Relaxed structures: In2GaSb3

One point defect at a time was put into In2GaSb3: Ga vacancy; In-on-Ga antisite; Sb vacancy (next to 4 In). The perfect cell has 24 atoms. Its lattice was held, and the atoms relaxed.

A neutral Ga vacancy in In2GaSb3 (P3m1), 24-atom cell, relaxed in PBEsol (VASP):
{"group": "P3m1", "cell": {"a": 9.034, "c": 11.081}, "sites": [["Ga", "3d", 0.3394, 0.1697, 0.6653], ["In", "1a", 0, 0, 0.9998], ["In", "1c", "2/3", "1/3", 0.329], ["In", "3d", 0.0069, 0.5035, 0.9803], ["In", "3d", 0.1799, 0.3597, 0.3489], ["Sb", "1a", 0, 0, 0.7381], ["Sb", "1b", "1/3", "2/3", 0.5106], ["Sb", "1c", "2/3", "1/3", 0.069], ["Sb", "3d", 0.0135, 0.5068, 0.7213], ["Sb", "3d", 0.1701, 0.3402, 0.089], ["Sb", "3d", 0.3321, 0.166, 0.4239]]}

A neutral Ga vacancy in In2GaSb3 (P3m1), 24-atom cell, relaxed in LDA (CP2K):
{"group": "P3m1", "cell": {"a": 8.953, "c": 10.985}, "sites": [["Ga", "3d", 0.0066, 0.5033, 0.6664], ["In", "1b", "1/3", "2/3", 0.3308], ["In", "1c", "2/3", "1/3", 0.9991], ["In", "3d", 0.1638, 0.3276, 0.9809], ["In", "3d", 0.3095, 0.1547, 0.3476], ["Sb", "1a", 0, 0, 0.5001], ["Sb", "1b", "1/3", "2/3", 0.0716], ["Sb", "1c", "2/3", "1/3", 0.7382], ["Sb", "3d", 0.1598, 0.3195, 0.7228], ["Sb", "3d", 0.3269, 0.1635, 0.0883], ["Sb", "3d", 0.5008, 0.0015, 0.4249]]}

A neutral In-on-Ga antisite in In2GaSb3 (P3m1), 24-atom cell, relaxed in LDA (CP2K):
{"group": "P3m1", "cell": {"a": 8.953, "c": 10.985}, "sites": [["Ga", "3d", 0.5, 0, 0.6672], ["In", "1a", 0, 0, 0.6678], ["In", "1b", "1/3", "2/3", 0.3422], ["In", "1c", "2/3", "1/3", 0.9907], ["In", "3d", 0.1681, 0.3361, 0.9965], ["In", "3d", 0.3363, 0.1682, 0.335], ["Sb", "1a", 0, 0, 0.4158], ["Sb", "1b", "1/3", "2/3", 0.0899], ["Sb", "1c", "2/3", "1/3", 0.7377], ["Sb", "3d", 0.1728, 0.3457, 0.7429], ["Sb", "3d", 0.335, 0.1675, 0.0819], ["Sb", "3d", 0.5005, 0.0009, 0.4285]]}

A neutral Sb vacancy (next to 4 In) in In2GaSb3 (P3m1), 24-atom cell, relaxed in LDA (CP2K):
{"group": "P3m1", "cell": {"a": 8.953, "c": 10.985}, "sites": [["Ga", "1c", "2/3", "1/3", 0.6765], ["Ga", "3d", 0.1627, 0.3254, 0.6617], ["In", "1a", 0, 0, 0.2532], ["In", "1b", "1/3", "2/3", 0.9866], ["In", "3d", 0.0098, 0.5049, 0.35], ["In", "3d", 0.3208, 0.1604, 0.0093], ["Sb", "1b", "1/3", "2/3", 0.7271], ["Sb", "1c", "2/3", "1/3", 0.4322], ["Sb", "3d", 0.0053, 0.5026, 0.0922], ["Sb", "3d", 0.1521, 0.3042, 0.4183], ["Sb", "3d", 0.3283, 0.1641, 0.7486]]}
